Crystal record: CsLaTi2O6 (P4/mmm)

The starting structure is that of BaTiO3 (Pm-3m), with Ba replaced by equal parts of Cs and La in one ordered arrangement.

PBE: plane-wave DFT (VASP), gave the structure
SevenNet-0: machine-learned potential, relaxed for itself

Computing times, on virtual CPUs of a shared server
Method | k-points | One run
PBE (VASP) | 6×6×3 | 2.1 min on 2 CPUs
SevenNet-0 | n/a | under 1 s on 1 CPU
One run is the wall time to compute the 10-atom cell from scratch, at fixed geometry with those k-points, plus any analysis of its bands, orbitals and charges, which differs between methods.

A machine-learned potential finds that this structure, once disturbed, distorts and gains at least 60 meV per atom.

The crystal is tetragonal, P4/mmm (No. 123), with a = 4.028 Å, c = 7.926 Å. Its sites are O 1a (0, 0, 0), 4i (0, 1/2, 0.282), 1b (0, 0, 1/2); Ti 2g (0, 0, 0.251); Cs 1c (1/2, 1/2, 0); La 1d (1/2, 1/2, 1/2). Ti has 6 O at 1.97 to 2.03 Å.

Band gap (eV): PBE gives 1.60
Formation energy (eV/atom): PBE gives −2.927, SevenNet-0 gives −2.963
Volume per atom (Å³): PBE gives 12.86, SevenNet-0 gives 12.82

In PBE the gap is indirect; the valence edge is mainly O p; the conduction edge is mainly Ti d.

At 0 K, SevenNet-0 finds it unstable, with imaginary vibration at the zone centre (down to 257i cm⁻¹).